Tetragonal AcSbOSe2 from first principles

The starting structure is a calculated one from the Alexandria database (agm004989855).

How was it computed?
Our DFT code relaxed the cell in r2SCAN+D3(BJ), with our DFT code's soft PAW datasets, plane waves to 590 eV, Gaussian smearing of 0.02 eV. That geometry also served for TASK (VASP). A copy was also relaxed with rVV10 (VASP) and the machine-learned potential SevenNet-l3i5+D3(BJ).

Computing times, on virtual CPUs of a shared AMD EPYC server
Method | k-points | One run
r2SCAN+D3(BJ) (our DFT code) | 6×6×2 | 79 s on 1 CPU
rVV10 (VASP) | 6×6×2 | not given
r2SCAN+rVV10 (our DFT code) | 6×6×2 | 34 s on 2 CPUs
TASK (VASP) | 6×6×2 | not given
SevenNet-l3i5+D3(BJ) | n/a | under 1 s on 1 CPU
One run is the wall time to compute the 10-atom cell from scratch, at fixed geometry with those k-points, plus any analysis of its bands, orbitals and charges, which differs between methods.

Spin-orbit coupling is left out of the properties listed below, though the crystal holds Ac and Sb. TASK is a meta-GGA for band gaps, whose exchange depends strongly on the kinetic energy density, with LDA correlation. A review of the runs doubts the band gap from TASK (VASP), as the k-points may have missed a band edge, or a crossing of bands.

Where are the atoms?
The crystal is tetragonal, P4/nmm (No. 129, origin choice 1), with a = 4.151 Å, c = 14.516 Å. Its sites are O 2a (0, 0, 0); Se 2c (1/2, 0, 0.3916), 2c (0, 1/2, 0.1997); Sb 2c (0, 1/2, 0.3737); Ac 2c (1/2, 0, 0.0908). Ac has 4 O at 2.46 Å; Sb has 6 Se at 2.53 to 3.41 Å.

What is known of its stability?
At 0 K, rVV10 in our DFT code finds it unstable, with imaginary vibration at the zone centre (down to 114i cm⁻¹).

What does the calculation predict?
Property | Method and value
Band gap (eV) | TASK gives 0.53
Formation energy (eV/atom) | r2SCAN+D3(BJ) gives −1.855, rVV10 gives −1.742, SevenNet-l3i5+D3(BJ) gives −1.685
Volume per atom (Å³) | r2SCAN+D3(BJ) gives 25.01, rVV10 gives 26.31, SevenNet-l3i5+D3(BJ) gives 23.37
Bulk modulus (GPa) | SevenNet-l3i5+D3(BJ) gives 67
Highest TO phonon at Γ (cm⁻¹) | SevenNet-l3i5+D3(BJ) gives 440